Relaxed structures: MgCdSTe

Biaxial strain was applied to MgCdSTe in the (0001) plane. Positive strain is tensile. Indices refer to the conventional cell of the ordered crystal (R3m). The atoms and the rest of the lattice relaxed, so that the only stress is the imposed one.

MgCdSTe (R3m), relaxed in MS1 (VASP):
{"group": "R3m", "cell": {"a": 4.318, "c": 21.442}, "sites": [["Cd", "3a", 0, 0, 0.0095], ["Mg", "3a", 0, 0, 0.4899], ["S", "3a", 0, 0, 0.1291], ["Te", "3a", 0, 0, 0.6215]]}

MgCdSTe (R3m), -1% biaxial strain in the (0001) plane, relaxed in r2SCAN (VASP):
{"group": "R3m", "cell": {"a": 4.271, "c": 21.582}, "sites": [["Cd", "3a", 0, 0, 0.0108], ["Mg", "3a", 0, 0, 0.4904], ["S", "3a", 0, 0, 0.1288], ["Te", "3a", 0, 0, 0.6201]]}

MgCdSTe (R3m), -1% biaxial strain in the (0001) plane, relaxed in PBEsol (Quantum ESPRESSO):
{"group": "R3m", "cell": {"a": 4.26, "c": 21.37}, "sites": [["Cd", "3a", 0, 0, 0.0109], ["Mg", "3a", 0, 0, 0.4897], ["S", "3a", 0, 0, 0.1289], ["Te", "3a", 0, 0, 0.6205]]}

MgCdSTe (R3m), -1% biaxial strain in the (0001) plane, relaxed in MS1 (VASP):
{"group": "R3m", "cell": {"a": 4.275, "c": 21.6}, "sites": [["Cd", "3a", 0, 0, 0.0101], ["Mg", "3a", 0, 0, 0.4903], ["S", "3a", 0, 0, 0.1286], ["Te", "3a", 0, 0, 0.6209]]}

MgCdSTe (R3m), +1% biaxial strain in the (0001) plane, relaxed in r2SCAN (VASP):
{"group": "R3m", "cell": {"a": 4.358, "c": 21.264}, "sites": [["Cd", "3a", 0, 0, 0.9905], ["Mg", "3a", 0, 0, 0.5105], ["S", "3a", 0, 0, 0.8703], ["Te", "3a", 0, 0, 0.3787]]}

MgCdSTe (R3m), +1% biaxial strain in the (0001) plane, relaxed in PBEsol (Quantum ESPRESSO):
{"group": "R3m", "cell": {"a": 4.346, "c": 21.024}, "sites": [["Cd", "3a", 0, 0, 0.9904], ["Mg", "3a", 0, 0, 0.5114], ["S", "3a", 0, 0, 0.87], ["Te", "3a", 0, 0, 0.3782]]}

MgCdSTe (R3m), +1% biaxial strain in the (0001) plane, relaxed in MS1 (VASP):
{"group": "R3m", "cell": {"a": 4.361, "c": 21.285}, "sites": [["Cd", "3a", 0, 0, 0.0088], ["Mg", "3a", 0, 0, 0.4896], ["S", "3a", 0, 0, 0.1295], ["Te", "3a", 0, 0, 0.6222]]}

MgCdSTe (R3m), +2% biaxial strain in the (0001) plane, relaxed in r2SCAN (VASP):
{"group": "R3m", "cell": {"a": 4.401, "c": 21.108}, "sites": [["Cd", "3a", 0, 0, 0.9911], ["Mg", "3a", 0, 0, 0.5109], ["S", "3a", 0, 0, 0.8699], ["Te", "3a", 0, 0, 0.378]]}

MgCdSTe (R3m), +2% biaxial strain in the (0001) plane, relaxed in PBEsol (Quantum ESPRESSO):
{"group": "R3m", "cell": {"a": 4.389, "c": 20.856}, "sites": [["Cd", "3a", 0, 0, 0.9911], ["Mg", "3a", 0, 0, 0.5118], ["S", "3a", 0, 0, 0.8696], ["Te", "3a", 0, 0, 0.3776]]}

MgCdSTe (R3m), +2% biaxial strain in the (0001) plane, relaxed in MS1 (VASP):
{"group": "R3m", "cell": {"a": 4.404, "c": 21.142}, "sites": [["Cd", "3a", 0, 0, 0.9919], ["Mg", "3a", 0, 0, 0.5107], ["S", "3a", 0, 0, 0.8702], ["Te", "3a", 0, 0, 0.3772]]}

MgCdSTe (R3m), +2% biaxial strain in the (0001) plane, other dimensions held, relaxed in r2SCAN (VASP):
{"group": "R3m", "cell": {"a": 4.401, "c": 21.422}, "sites": [["Cd", "3a", 0, 0, 0.9908], ["Mg", "3a", 0, 0, 0.5102], ["S", "3a", 0, 0, 0.8707], ["Te", "3a", 0, 0, 0.3782]]}

MgCdSTe (R3m), +2% biaxial strain in the (0001) plane, other dimensions held, relaxed in PBEsol (Quantum ESPRESSO):
{"group": "R3m", "cell": {"a": 4.389, "c": 21.195}, "sites": [["Cd", "3a", 0, 0, 0.9907], ["Mg", "3a", 0, 0, 0.511], ["S", "3a", 0, 0, 0.8706], ["Te", "3a", 0, 0, 0.3777]]}

MgCdSTe (R3m), +2% biaxial strain in the (0001) plane, other dimensions held, relaxed in MS1 (VASP):
{"group": "R3m", "cell": {"a": 4.404, "c": 21.444}, "sites": [["Cd", "3a", 0, 0, 0.9916], ["Mg", "3a", 0, 0, 0.5101], ["S", "3a", 0, 0, 0.8709], ["Te", "3a", 0, 0, 0.3774]]}
